Relaxed structures: FeNiTe

In FeNiTe, every Te atom was replaced by S or Se. Each began in the structure of FeNiTe, and the atoms and the lattice relaxed within its symmetry.

FeNiTe (P-3m1), spin-polarized, relaxed in r2SCAN+rVV10 (VASP) (doubtful):
{"group": "P-3m1", "cell": {"a": 4.013, "c": 7.686}, "sites": [["Fe", "2d", "1/3", "2/3", 0.0567], ["Ni", "2c", 0, 0, 0.1607], ["Te", "2d", "1/3", "2/3", 0.7029]]}

FeNiSe (P-3m1), spin-polarized, relaxed in r2SCAN+rVV10 (VASP) (doubtful):
{"group": "P-3m1", "cell": {"a": 3.946, "c": 7.006}, "sites": [["Fe", "2d", "1/3", "2/3", 0.0648], ["Ni", "2c", 0, 0, 0.1797], ["Se", "2d", "1/3", "2/3", 0.7046]]}

FeNiSe (P-3m1), held on the lattice of FeNiTe, spin-polarized, relaxed in rev-vdW-DF2 (VASP) (doubtful: a control may not isolate what it is meant to, or may not be quite as described):
{"group": "P-3m1", "cell": {"a": 4.001, "c": 7.61}, "sites": [["Fe", "2d", "1/3", "2/3", 0.0513], ["Ni", "2c", 0, 0, 0.1664], ["Se", "2d", "1/3", "2/3", 0.7294]]}
